Relaxed structures: Mg3CdZn3O7

One point defect at a time was put into Mg3CdZn3O7: Mg vacancy (site 1 of 3); Mg-on-Zn antisite (site 1 of 3); Zn vacancy (site 3 of 3). The perfect cell has 42 atoms. Its lattice was held, and the atoms relaxed.

Mg3CdZn3O7 (R3m), relaxed in r2SCAN:
{"group": "R3m", "cell": {"a": 3.258, "c": 56.604}, "sites": [["Cd", "3a", 0, 0, 0.1441], ["Mg", "3a", 0, 0, 0.2866], ["Mg", "3a", 0, 0, 0.5736], ["Mg", "3a", 0, 0, 0.8605], ["O", "3a", 0, 0, 0.0344], ["O", "3a", 0, 0, 0.183], ["O", "3a", 0, 0, 0.3213], ["O", "3a", 0, 0, 0.4593], ["O", "3a", 0, 0, 0.6084], ["O", "3a", 0, 0, 0.7471], ["O", "3a", 0, 0, 0.8954], ["Zn", "3a", 0, 0, 0.425], ["Zn", "3a", 0, 0, 0.7123], ["Zn", "3a", 0, 0, 0.9997]]}

Mg3CdZn3O7 (R3m), relaxed in PBEsol:
{"group": "R3m", "cell": {"a": 3.26, "c": 56.538}, "sites": [["Cd", "3a", 0, 0, 0.856], ["Mg", "3a", 0, 0, 0.1399], ["Mg", "3a", 0, 0, 0.4266], ["Mg", "3a", 0, 0, 0.7134], ["O", "3a", 0, 0, 0.1049], ["O", "3a", 0, 0, 0.2529], ["O", "3a", 0, 0, 0.3916], ["O", "3a", 0, 0, 0.5407], ["O", "3a", 0, 0, 0.6785], ["O", "3a", 0, 0, 0.8173], ["O", "3a", 0, 0, 0.9655], ["Zn", "3a", 0, 0, 0.0003], ["Zn", "3a", 0, 0, 0.2876], ["Zn", "3a", 0, 0, 0.575]]}

A neutral Mg vacancy (site 1 of 3) in Mg3CdZn3O7 (R3m), 42-atom cell, spin-polarized, relaxed in r2SCAN:
41
Lattice="4.8875 2.8218 0 4.8875 -2.8218 0 1.6292 -0.9406 -18.868" pbc="T T T"
O 4.877 -0.935 -16.878
O 8.154 -0.935 -16.882
O 6.516 1.871 -16.882
Zn 4.894 -2.818 -16.283
Zn 3.249 0.005 -16.282
Zn 6.516 -0.008 -16.283
O 4.888 -2.82 -14.317
O 3.257 0.001 -14.317
O 6.516 -0.002 -14.317
Zn 6.517 -1.881 -13.683
Zn 4.887 0.942 -13.688
Zn 8.145 0.94 -13.688
O 6.52 -1.883 -11.754
O 4.888 0.944 -11.758
O 8.143 0.939 -11.758
Cd 4.887 -0.94 -10.735
Cd 8.147 -0.94 -10.723
Cd 6.517 1.88 -10.723
O 4.891 -0.942 -8.561
O 1.632 -0.943 -8.547
O 8.15 -0.942 -8.547
Mg 4.891 -2.819 -7.923
Mg 3.265 -0.004 -7.923
Mg 6.517 -0.005 -7.923
O 4.891 -2.808 -5.975
O 3.277 -0.011 -5.976
O 6.507 -0.01 -5.975
Mg 6.528 -1.888 -5.289
Mg 4.891 0.946 -5.301
Mg 8.143 0.935 -5.301
O 6.792 -2.04 -3.382
O 7.845 0.764 -3.388
O 4.89 1.289 -3.388
Mg 8.136 -0.951 -2.558
Mg 1.633 -0.927 -2.558
O 1.628 -0.94 -0.592
O 8.145 -0.94 -0.592
O 4.883 -0.938 -0.466
Zn 4.886 -2.8 -0.007
Zn 3.273 -0.009 -0.001
Zn 6.497 -0.01 -0.007

A neutral Mg vacancy (site 1 of 3) in Mg3CdZn3O7 (R3m), 42-atom cell, spin-polarized, relaxed in PBEsol:
41
Lattice="4.8895 2.823 0 4.8895 -2.823 0 1.6298 -0.941 -18.8461" pbc="T T T"
O 4.88 -0.935 -16.851
O 8.158 -0.935 -16.851
O 6.519 1.871 -16.851
Zn 4.897 -2.818 -16.261
Zn 3.251 0.005 -16.261
Zn 6.519 -0.009 -16.261
O 4.89 -2.821 -14.295
O 3.259 0.001 -14.295
O 6.518 -0.002 -14.295
Zn 6.52 -1.882 -13.666
Zn 4.889 0.942 -13.672
Zn 8.148 0.941 -13.672
O 6.522 -1.884 -11.742
O 4.889 0.945 -11.746
O 8.146 0.939 -11.746
Cd 4.888 -0.94 -10.726
Cd 8.15 -0.94 -10.714
Cd 6.519 1.881 -10.714
O 1.631 -0.941 -8.558
O 4.89 -0.941 -8.571
O 8.15 -0.941 -8.558
Mg 4.89 -2.819 -7.927
Mg 3.264 -0.002 -7.927
Mg 6.516 -0.003 -7.927
O 4.89 -2.807 -5.979
O 3.275 -0.009 -5.979
O 6.506 -0.009 -5.979
Mg 6.527 -1.886 -5.289
Mg 4.89 0.948 -5.289
Mg 8.143 0.937 -5.289
O 6.803 -2.046 -3.377
O 7.866 0.777 -3.377
O 4.889 1.268 -3.377
Mg 1.63 -0.941 -2.557
Mg 8.149 -0.941 -2.557
O 1.629 -0.941 -0.574
O 8.149 -0.941 -0.574
O 4.889 -0.941 -0.443
Zn 4.889 -2.803 0.001
Zn 3.277 -0.01 0
Zn 6.502 -0.01 0.001

A neutral Mg-on-Zn antisite (site 1 of 3) in Mg3CdZn3O7 (R3m), 42-atom cell, relaxed in r2SCAN:
42
Lattice="4.8875 2.8218 0 4.8875 -2.8218 0 1.6292 -0.9406 -18.868" pbc="T T T"
O 1.629 -0.941 -16.931
O 4.887 -0.941 -16.919
O 8.146 -0.941 -16.931
Zn 4.887 -2.821 -16.281
Zn 3.259 0 -16.281
Zn 6.516 0 -16.281
O 3.256 0.001 -14.316
O 6.518 0.001 -14.316
O 9.775 -0.002 -14.316
Zn 3.259 -1.88 -13.681
Zn 6.515 -1.88 -13.681
Zn 4.887 0.939 -13.681
O 3.259 -1.881 -11.736
O 6.516 -1.881 -11.736
O 4.887 0.94 -11.736
Cd 1.629 -0.941 -10.713
Cd 4.887 -0.941 -10.711
Cd 8.146 -0.94 -10.713
O 1.629 -0.941 -8.509
O 4.888 -0.941 -8.508
O 8.146 -0.941 -8.509
Mg 4.888 -2.822 -7.899
Mg 3.258 0 -7.9
Mg 6.517 0 -7.899
O 4.888 -2.822 -5.926
O 3.259 0 -5.928
O 6.517 0 -5.926
Mg 3.259 -1.88 -5.274
Mg 6.518 -1.882 -5.274
Mg 4.887 0.94 -5.274
O 3.258 -1.879 -3.303
O 6.519 -1.883 -3.303
O 4.885 0.939 -3.303
Mg 4.893 -0.944 -2.651
Mg 8.146 -0.935 -2.651
Mg 6.512 1.878 -2.651
O 8.146 -0.956 -0.683
O 1.642 -0.933 -0.683
O 4.875 -0.933 -0.683
Zn 4.888 -2.822 -0.036
Mg 3.258 0 -0.004
Zn 6.517 0 -0.036

A neutral Mg-on-Zn antisite (site 1 of 3) in Mg3CdZn3O7 (R3m), 42-atom cell, relaxed in PBEsol:
42
Lattice="4.8895 2.823 0 4.8895 -2.823 0 1.6298 -0.941 -18.8461" pbc="T T T"
Mg 4.889 -0.941 -18.837
O 1.63 -0.941 -16.903
O 4.889 -0.941 -16.88
O 8.149 -0.941 -16.903
Zn 4.889 -2.823 -16.256
Zn 3.259 0 -16.256
Zn 6.52 0 -16.256
O 3.257 0.002 -14.292
O 6.522 0.002 -14.292
O 9.779 -0.003 -14.292
Zn 3.261 -1.881 -13.662
Zn 6.517 -1.881 -13.662
Zn 4.889 0.939 -13.662
O 3.26 -1.881 -11.721
O 6.518 -1.881 -11.721
O 4.889 0.94 -11.721
Cd 1.629 -0.941 -10.704
Cd 4.889 -0.941 -10.701
Cd 8.149 -0.941 -10.704
O 1.63 -0.941 -8.514
O 4.89 -0.941 -8.512
O 8.15 -0.941 -8.514
Mg 4.89 -2.823 -7.907
Mg 3.26 0 -7.909
Mg 6.52 0 -7.907
O 4.89 -2.823 -5.929
O 3.26 0 -5.931
O 6.52 0 -5.929
Mg 3.26 -1.881 -5.275
Mg 6.521 -1.883 -5.275
Mg 4.889 0.94 -5.275
O 3.26 -1.878 -3.299
O 6.523 -1.884 -3.299
O 4.887 0.939 -3.299
Mg 4.896 -0.945 -2.645
Mg 8.149 -0.934 -2.645
Mg 6.514 1.878 -2.645
O 8.149 -0.951 -0.672
O 1.639 -0.936 -0.672
O 4.88 -0.936 -0.672
Zn 4.889 -2.823 -0.03
Zn 6.519 0 -0.03

A neutral Zn vacancy (site 3 of 3) in Mg3CdZn3O7 (R3m), 42-atom cell, spin-polarized, relaxed in r2SCAN:
41
Lattice="4.8875 2.8218 0 4.8875 -2.8218 0 1.6292 -0.9406 -18.868" pbc="T T T"
O 5.111 -1.069 -16.972
O 8.145 -0.681 -16.974
O 6.292 1.752 -16.974
Zn 4.887 -2.822 -16.255
Zn 6.516 0 -16.255
O 4.888 -2.822 -14.297
O 6.518 0 -14.297
O 3.259 0 -14.139
Zn 3.259 -1.866 -13.695
Zn 6.531 -1.889 -13.695
Zn 4.875 0.932 -13.695
O 6.497 -1.87 -11.738
O 8.146 0.918 -11.738
O 4.908 0.952 -11.738
Cd 8.146 -0.96 -10.718
Cd 1.647 -0.931 -10.718
Cd 4.871 -0.931 -10.718
O 1.631 -0.94 -8.519
O 4.886 -0.94 -8.519
O 8.146 -0.942 -8.519
Mg 4.887 -2.822 -7.907
Mg 3.259 0 -7.901
Mg 6.517 0 -7.907
O 3.259 0 -5.934
O 6.517 0.001 -5.937
O 9.774 0 -5.937
Mg 3.258 -1.882 -5.276
Mg 6.516 -1.881 -5.28
Mg 4.888 0.941 -5.276
O 3.258 -1.881 -3.308
O 6.516 -1.881 -3.315
O 4.888 0.941 -3.308
Mg 1.629 -0.938 -2.654
Mg 4.889 -0.942 -2.654
Mg 8.144 -0.942 -2.654
O 1.629 -0.928 -0.691
O 4.898 -0.947 -0.69
O 8.135 -0.947 -0.691
Zn 0.012 0.007 -0.002
Zn 3.246 0.007 0
Zn 6.516 -0.014 -0.002

A neutral Zn vacancy (site 3 of 3) in Mg3CdZn3O7 (R3m), 42-atom cell, spin-polarized, relaxed in PBEsol:
41
Lattice="4.8895 2.823 0 4.8895 -2.823 0 1.6298 -0.941 -18.8461" pbc="T T T"
Zn 8.149 -0.955 -18.835
Zn 1.641 -0.934 -18.835
Zn 4.877 -0.934 -18.835
O 5.114 -1.071 -16.945
O 8.147 -0.679 -16.945
O 6.292 1.753 -16.945
Zn 4.888 -2.822 -16.237
Zn 6.518 0.001 -16.237
O 4.89 -2.824 -14.273
O 6.52 0 -14.273
O 3.261 -0.001 -14.12
Zn 3.261 -1.859 -13.679
Zn 6.541 -1.895 -13.683
Zn 4.87 0.929 -13.679
O 6.496 -1.869 -11.723
O 8.15 0.913 -11.721
O 4.914 0.955 -11.721
Cd 8.149 -0.966 -10.71
Cd 1.651 -0.929 -10.71
Cd 4.87 -0.93 -10.71
O 1.631 -0.94 -8.524
O 4.889 -0.94 -8.524
O 8.149 -0.943 -8.524
Mg 4.889 -2.823 -7.914
Mg 3.26 0 -7.908
Mg 6.519 0 -7.914
O 3.26 0 -5.935
O 6.519 0.001 -5.939
O 9.778 0 -5.939
Mg 6.519 -1.882 -5.28
Mg 4.89 0.941 -5.275
Mg 8.149 0.94 -5.275
O 3.26 -1.882 -3.301
O 6.519 -1.882 -3.31
O 4.89 0.941 -3.301
Mg 1.63 -0.938 -2.645
Mg 4.892 -0.942 -2.645
Mg 8.147 -0.942 -2.645
O 1.63 -0.926 -0.675
O 4.902 -0.948 -0.675
O 8.136 -0.948 -0.675
